Relaxed structures: CsRb2Ir3S6

Biaxial strain was applied to CsRb2Ir3S6 in the (001) plane. Positive strain is tensile. Indices refer to the conventional cell of the ordered crystal (Cm). On the hexagonal axes of the simpler crystal in which Cs and Rb aren't told apart, (001) is of the type {0001}. The atoms and the rest of the lattice relaxed, so that the only stress is the imposed one.

CsRb2Ir3S6 (Cm), relaxed in MS-B86bl (VASP):
{"group": "Cm", "cell": {"a": 6.484, "b": 11.231, "c": 7.571, "beta": 106.6}, "sites": [["Cs", "2a", 0.4989, 0.5, 0.9984], ["Ir", "2a", 0.1697, 0, 0.5099], ["Ir", "4b", 0.1709, 0.3335, 0.5124], ["Rb", "4b", 0.0012, 0.3332, 0.0027], ["S", "2a", 0.0492, 0.5, 0.659], ["S", "2a", 0.2847, 0.5, 0.3607], ["S", "4b", 0.055, 0.1674, 0.659], ["S", "4b", 0.288, 0.1677, 0.3609]]}

CsRb2Ir3S6 (Cm), -2% biaxial strain in the (001) plane, relaxed in HSE06 (our DFT code):
{"group": "Cm", "cell": {"a": 6.3, "b": 10.912, "c": 7.616, "beta": 106.04}, "sites": [["Cs", "2a", 0.4993, 0.5, 0.0001], ["Ir", "2a", 0.1692, 0, 0.5086], ["Ir", "4b", 0.1708, 0.3335, 0.5118], ["Rb", "4b", 0.0019, 0.333, 0.0048], ["S", "2a", 0.0504, 0.5, 0.6648], ["S", "2a", 0.2817, 0.5, 0.3535], ["S", "4b", 0.0574, 0.1674, 0.6648], ["S", "4b", 0.286, 0.168, 0.3542]]}

CsRb2Ir3S6 (Cm), -2% biaxial strain in the (001) plane, relaxed in PBEsol (our DFT code):
{"group": "Cm", "cell": {"a": 6.306, "b": 10.923, "c": 7.463, "beta": 106.38}, "sites": [["Cs", "2a", 0.4986, 0.5, 0.9982], ["Ir", "2a", 0.1694, 0, 0.5095], ["Ir", "4b", 0.1713, 0.3336, 0.5133], ["Rb", "4b", 0.0013, 0.333, 0.0028], ["S", "2a", 0.0505, 0.5, 0.6654], ["S", "2a", 0.2817, 0.5, 0.3537], ["S", "4b", 0.0576, 0.1674, 0.6653], ["S", "4b", 0.2861, 0.168, 0.3543]]}

CsRb2Ir3S6 (Cm), -2% biaxial strain in the (001) plane, relaxed in r2SCAN (our DFT code):
{"group": "Cm", "cell": {"a": 6.322, "b": 10.951, "c": 7.631, "beta": 106.06}, "sites": [["Cs", "2a", 0.0007, 0, 0.9998], ["Ir", "2a", 0.3307, 0.5, 0.4912], ["Ir", "4b", 0.329, 0.1665, 0.4876], ["Rb", "4b", 0.4982, 0.167, 0.9956], ["S", "2a", 0.219, 0, 0.6475], ["S", "2a", 0.4498, 0, 0.3344], ["S", "4b", 0.2141, 0.3318, 0.6468], ["S", "4b", 0.4421, 0.3325, 0.3345]]}

CsRb2Ir3S6 (Cm), -2% biaxial strain in the (001) plane, relaxed in MS-B86bl (VASP):
{"group": "Cm", "cell": {"a": 6.354, "b": 11.006, "c": 7.658, "beta": 106.08}, "sites": [["Cs", "2a", 0.0008, 0, 0.0004], ["Ir", "2a", 0.3307, 0.5, 0.4911], ["Ir", "4b", 0.3291, 0.1665, 0.488], ["Rb", "4b", 0.4983, 0.1669, 0.9956], ["S", "2a", 0.2168, 0, 0.6427], ["S", "2a", 0.4504, 0, 0.3387], ["S", "4b", 0.2129, 0.3321, 0.6423], ["S", "4b", 0.444, 0.3327, 0.3387]]}

CsRb2Ir3S6 (Cm), -1% biaxial strain in the (001) plane, relaxed in HSE06 (our DFT code):
{"group": "Cm", "cell": {"a": 6.364, "b": 11.023, "c": 7.569, "beta": 106.3}, "sites": [["Cs", "2a", 0.0008, 0, 0.0005], ["Ir", "2a", 0.3306, 0.5, 0.4909], ["Ir", "4b", 0.3292, 0.1665, 0.4881], ["Rb", "4b", 0.4984, 0.1669, 0.996], ["S", "2a", 0.2175, 0, 0.6449], ["S", "2a", 0.4498, 0, 0.3363], ["S", "4b", 0.2136, 0.3321, 0.6443], ["S", "4b", 0.4431, 0.3326, 0.3363]]}

CsRb2Ir3S6 (Cm), -1% biaxial strain in the (001) plane, relaxed in PBEsol (our DFT code):
{"group": "Cm", "cell": {"a": 6.37, "b": 11.035, "c": 7.413, "beta": 106.67}, "sites": [["Cs", "2a", 0.0016, 0, 0.0025], ["Ir", "2a", 0.3304, 0.5, 0.4899], ["Ir", "4b", 0.3287, 0.1665, 0.4866], ["Rb", "4b", 0.499, 0.167, 0.9981], ["S", "2a", 0.2174, 0, 0.6445], ["S", "2a", 0.4496, 0, 0.3358], ["S", "4b", 0.2135, 0.3321, 0.644], ["S", "4b", 0.443, 0.3326, 0.3359]]}

CsRb2Ir3S6 (Cm), -1% biaxial strain in the (001) plane, relaxed in r2SCAN (our DFT code):
{"group": "Cm", "cell": {"a": 6.386, "b": 11.062, "c": 7.583, "beta": 106.33}, "sites": [["Cs", "2a", 0.499, 0.5, 0.9995], ["Ir", "2a", 0.1695, 0, 0.5093], ["Ir", "4b", 0.171, 0.3335, 0.5125], ["Rb", "4b", 0.0016, 0.333, 0.0037], ["S", "2a", 0.05, 0.5, 0.6646], ["S", "2a", 0.2817, 0.5, 0.3541], ["S", "4b", 0.0574, 0.1675, 0.6645], ["S", "4b", 0.2863, 0.1681, 0.3546]]}

CsRb2Ir3S6 (Cm), -1% biaxial strain in the (001) plane, relaxed in MS-B86bl (VASP):
{"group": "Cm", "cell": {"a": 6.419, "b": 11.118, "c": 7.613, "beta": 106.34}, "sites": [["Cs", "2a", 0.001, 0, 0.001], ["Ir", "2a", 0.3305, 0.5, 0.4906], ["Ir", "4b", 0.3291, 0.1665, 0.4878], ["Rb", "4b", 0.4986, 0.1669, 0.9964], ["S", "2a", 0.216, 0, 0.641], ["S", "2a", 0.4506, 0, 0.3398], ["S", "4b", 0.2125, 0.3322, 0.6407], ["S", "4b", 0.4445, 0.3326, 0.3398]]}

CsRb2Ir3S6 (Cm), +1% biaxial strain in the (001) plane, relaxed in HSE06 (our DFT code):
{"group": "Cm", "cell": {"a": 6.493, "b": 11.246, "c": 7.484, "beta": 106.83}, "sites": [["Cs", "2a", 0.0012, 0, 0.0016], ["Ir", "2a", 0.3302, 0.5, 0.49], ["Ir", "4b", 0.3291, 0.1666, 0.4876], ["Rb", "4b", 0.4989, 0.1669, 0.9976], ["S", "2a", 0.2162, 0, 0.6416], ["S", "2a", 0.4502, 0, 0.3385], ["S", "4b", 0.2127, 0.3322, 0.6413], ["S", "4b", 0.444, 0.3325, 0.3385]]}

CsRb2Ir3S6 (Cm), +1% biaxial strain in the (001) plane, relaxed in PBEsol (our DFT code):
{"group": "Cm", "cell": {"a": 6.499, "b": 11.258, "c": 7.321, "beta": 107.23}, "sites": [["Cs", "2a", 0.4982, 0.5, 0.9965], ["Ir", "2a", 0.1701, 0, 0.5111], ["Ir", "4b", 0.1714, 0.3335, 0.5137], ["Rb", "4b", 0.0004, 0.3331, 0], ["S", "2a", 0.05, 0.5, 0.6617], ["S", "2a", 0.2842, 0.5, 0.3592], ["S", "4b", 0.0559, 0.1675, 0.6617], ["S", "4b", 0.2875, 0.1677, 0.3594]]}

CsRb2Ir3S6 (Cm), +1% biaxial strain in the (001) plane, relaxed in r2SCAN (our DFT code):
{"group": "Cm", "cell": {"a": 6.515, "b": 11.286, "c": 7.495, "beta": 106.86}, "sites": [["Cs", "2a", 0.4988, 0.5, 0.9985], ["Ir", "2a", 0.1699, 0, 0.5102], ["Ir", "4b", 0.171, 0.3334, 0.5128], ["Rb", "4b", 0.0011, 0.3331, 0.002], ["S", "2a", 0.0496, 0.5, 0.6625], ["S", "2a", 0.283, 0.5, 0.3573], ["S", "4b", 0.0566, 0.1676, 0.6625], ["S", "4b", 0.2871, 0.168, 0.3574]]}

CsRb2Ir3S6 (Cm), +1% biaxial strain in the (001) plane, relaxed in MS-B86bl (VASP):
{"group": "Cm", "cell": {"a": 6.549, "b": 11.343, "c": 7.532, "beta": 106.86}, "sites": [["Cs", "2a", 0.4987, 0.5, 0.9979], ["Ir", "2a", 0.1699, 0, 0.5104], ["Ir", "4b", 0.171, 0.3334, 0.5126], ["Rb", "4b", 0.0009, 0.3332, 0.0019], ["S", "2a", 0.0489, 0.5, 0.6579], ["S", "2a", 0.2854, 0.5, 0.3624], ["S", "4b", 0.0545, 0.1674, 0.6578], ["S", "4b", 0.2885, 0.1677, 0.3624]]}

CsRb2Ir3S6 (Cm), +2% biaxial strain in the (001) plane, relaxed in HSE06 (our DFT code):
{"group": "Cm", "cell": {"a": 6.557, "b": 11.357, "c": 7.444, "beta": 107.09}, "sites": [["Cs", "2a", 0.4987, 0.5, 0.9978], ["Ir", "2a", 0.17, 0, 0.5105], ["Ir", "4b", 0.1709, 0.3334, 0.5126], ["Rb", "4b", 0.0008, 0.3332, 0.0015], ["S", "2a", 0.0496, 0.5, 0.6604], ["S", "2a", 0.2845, 0.5, 0.36], ["S", "4b", 0.0555, 0.1675, 0.6604], ["S", "4b", 0.2877, 0.1677, 0.3602]]}

CsRb2Ir3S6 (Cm), +2% biaxial strain in the (001) plane, relaxed in PBEsol (our DFT code):
{"group": "Cm", "cell": {"a": 6.563, "b": 11.369, "c": 7.277, "beta": 107.51}, "sites": [["Cs", "2a", 0.002, 0, 0.0041], ["Ir", "2a", 0.3297, 0.5, 0.4883], ["Ir", "4b", 0.3286, 0.1666, 0.4861], ["Rb", "4b", 0.5, 0.1668, 0.001], ["S", "2a", 0.215, 0, 0.6389], ["S", "2a", 0.4503, 0, 0.3396], ["S", "4b", 0.212, 0.3324, 0.6389], ["S", "4b", 0.4446, 0.3325, 0.3396]]}

CsRb2Ir3S6 (Cm), +2% biaxial strain in the (001) plane, relaxed in r2SCAN (our DFT code):
{"group": "Cm", "cell": {"a": 6.58, "b": 11.398, "c": 7.453, "beta": 107.13}, "sites": [["Cs", "2a", 0.0014, 0, 0.0021], ["Ir", "2a", 0.3299, 0.5, 0.4893], ["Ir", "4b", 0.329, 0.1666, 0.487], ["Rb", "4b", 0.4992, 0.1669, 0.9988], ["S", "2a", 0.2164, 0, 0.6412], ["S", "2a", 0.4507, 0, 0.3385], ["S", "4b", 0.2125, 0.3321, 0.6411], ["S", "4b", 0.4438, 0.3324, 0.3385]]}

CsRb2Ir3S6 (Cm), +2% biaxial strain in the (001) plane, relaxed in MS-B86bl (VASP):
{"group": "Cm", "cell": {"a": 6.614, "b": 11.455, "c": 7.494, "beta": 107.12}, "sites": [["Cs", "2a", 0.0014, 0, 0.0027], ["Ir", "2a", 0.3299, 0.5, 0.4891], ["Ir", "4b", 0.329, 0.1666, 0.4871], ["Rb", "4b", 0.4994, 0.1668, 0.999], ["S", "2a", 0.2139, 0, 0.6359], ["S", "2a", 0.4514, 0, 0.3433], ["S", "4b", 0.2111, 0.3324, 0.636], ["S", "4b", 0.4459, 0.3325, 0.3433]]}

CsRb2Ir3S6 (Cm), +2% biaxial strain in the (001) plane, other dimensions held, relaxed in HSE06 (our DFT code):
{"group": "Cm", "cell": {"a": 6.557, "b": 11.357, "c": 7.538, "beta": 106.88}, "sites": [["Cs", "2a", 0.4988, 0.5, 0.9981], ["Ir", "2a", 0.1699, 0, 0.5102], ["Ir", "4b", 0.1708, 0.3334, 0.5123], ["Rb", "4b", 0.0009, 0.3332, 0.002], ["S", "2a", 0.0493, 0.5, 0.6593], ["S", "2a", 0.2849, 0.5, 0.361], ["S", "4b", 0.0551, 0.1675, 0.6593], ["S", "4b", 0.288, 0.1677, 0.3612]]}

CsRb2Ir3S6 (Cm), +2% biaxial strain in the (001) plane, other dimensions held, relaxed in PBEsol (our DFT code):
{"group": "Cm", "cell": {"a": 6.563, "b": 11.369, "c": 7.378, "beta": 107.27}, "sites": [["Cs", "2a", 0.0019, 0, 0.0039], ["Ir", "2a", 0.3298, 0.5, 0.4886], ["Ir", "4b", 0.3287, 0.1666, 0.4864], ["Rb", "4b", 0.4998, 0.1668, 0.0004], ["S", "2a", 0.2146, 0, 0.6378], ["S", "2a", 0.4506, 0, 0.3408], ["S", "4b", 0.2117, 0.3324, 0.6377], ["S", "4b", 0.4451, 0.3325, 0.3408]]}

CsRb2Ir3S6 (Cm), +2% biaxial strain in the (001) plane, other dimensions held, relaxed in r2SCAN (our DFT code):
{"group": "Cm", "cell": {"a": 6.58, "b": 11.398, "c": 7.55, "beta": 106.91}, "sites": [["Cs", "2a", 0.0013, 0, 0.0018], ["Ir", "2a", 0.33, 0.5, 0.4896], ["Ir", "4b", 0.329, 0.1666, 0.4872], ["Rb", "4b", 0.4991, 0.1669, 0.9983], ["S", "2a", 0.216, 0, 0.6402], ["S", "2a", 0.4509, 0, 0.3396], ["S", "4b", 0.2122, 0.3321, 0.6401], ["S", "4b", 0.4443, 0.3324, 0.3396]]}

CsRb2Ir3S6 (Cm), +2% biaxial strain in the (001) plane, other dimensions held, relaxed in MS-B86bl (VASP):
{"group": "Cm", "cell": {"a": 6.614, "b": 11.455, "c": 7.584, "beta": 106.92}, "sites": [["Cs", "2a", 0.0013, 0, 0.0025], ["Ir", "2a", 0.3299, 0.5, 0.4893], ["Ir", "4b", 0.3291, 0.1666, 0.4874], ["Rb", "4b", 0.4993, 0.1668, 0.9986], ["S", "2a", 0.2136, 0, 0.635], ["S", "2a", 0.4516, 0, 0.3444], ["S", "4b", 0.2108, 0.3324, 0.635], ["S", "4b", 0.4463, 0.3326, 0.3444]]}
